Relaxed structures: NaGeP

In NaGeP, every P atom was replaced by As or Sb. Each began in the structure of NaGeP, and the atoms and the lattice relaxed within its symmetry.

NaGeP (R3m), relaxed in MS2 (GPAW):
{"group": "R3m", "cell": {"a": 3.616, "c": 17.13}, "sites": [["Ge", "3a", 0, 0, 0.1944], ["Na", "3a", 0, 0, 0.9997], ["P", "3a", 0, 0, 0.7923]]}

NaGeP (R3m), relaxed in MS1 (VASP):
{"group": "R3m", "cell": {"a": 3.63, "c": 17.071}, "sites": [["Ge", "3a", 0, 0, 0.8059], ["Na", "3a", 0, 0, 0.0001], ["P", "3a", 0, 0, 0.2077]]}

NaGeP (R3m), relaxed in LDA (SIESTA):
{"group": "R3m", "cell": {"a": 3.602, "c": 16.744}, "sites": [["Ge", "3a", 0, 0, 0.8039], ["Na", "3a", 0, 0, 0.001], ["P", "3a", 0, 0, 0.2087]]}

NaGeAs (R3m), relaxed in MS2 (GPAW):
{"group": "R3m", "cell": {"a": 3.749, "c": 17.272}, "sites": [["As", "3a", 0, 0, 0.792], ["Ge", "3a", 0, 0, 0.1972], ["Na", "3a", 0, 0, 0.9972]]}

NaGeAs (R3m), relaxed in MS1 (VASP):
{"group": "R3m", "cell": {"a": 3.767, "c": 17.32}, "sites": [["As", "3a", 0, 0, 0.7921], ["Ge", "3a", 0, 0, 0.1972], ["Na", "3a", 0, 0, 0.9971]]}

NaGeAs (R3m), relaxed in LDA (SIESTA):
{"group": "R3m", "cell": {"a": 3.75, "c": 16.817}, "sites": [["As", "3a", 0, 0, 0.7905], ["Ge", "3a", 0, 0, 0.199], ["Na", "3a", 0, 0, 0.9969]]}

NaGeSb (R3m), relaxed in MS2 (GPAW):
{"group": "R3m", "cell": {"a": 4.006, "c": 17.769}, "sites": [["Ge", "3a", 0, 0, 0.2024], ["Na", "3a", 0, 0, 0.9913], ["Sb", "3a", 0, 0, 0.7928]]}

NaGeSb (R3m), relaxed in MS1 (VASP):
{"group": "R3m", "cell": {"a": 4.047, "c": 17.685}, "sites": [["Ge", "3a", 0, 0, 0.7967], ["Na", "3a", 0, 0, 0.0102], ["Sb", "3a", 0, 0, 0.2067]]}

NaGeSb (R3m), relaxed in LDA (SIESTA):
{"group": "R3m", "cell": {"a": 4.028, "c": 17.059}, "sites": [["Ge", "3a", 0, 0, 0.7955], ["Na", "3a", 0, 0, 0.0087], ["Sb", "3a", 0, 0, 0.2094]]}

NaGeAs (R3m), held on the lattice of NaGeP, relaxed in MS2 (GPAW):
{"group": "R3m", "cell": {"a": 3.616, "c": 17.13}, "sites": [["As", "3a", 0, 0, 0.209], ["Ge", "3a", 0, 0, 0.8016], ["Na", "3a", 0, 0, 0.003]]}

NaGeAs (R3m), held on the lattice of NaGeP, relaxed in MS1 (VASP):
{"group": "R3m", "cell": {"a": 3.63, "c": 17.075}, "sites": [["As", "3a", 0, 0, 0.7914], ["Ge", "3a", 0, 0, 0.1988], ["Na", "3a", 0, 0, 0.9962]]}

NaGeAs (R3m), held on the lattice of NaGeP, relaxed in LDA (SIESTA):
{"group": "R3m", "cell": {"a": 3.602, "c": 16.744}, "sites": [["As", "3a", 0, 0, 0.7896], ["Ge", "3a", 0, 0, 0.2001], ["Na", "3a", 0, 0, 0.9967]]}
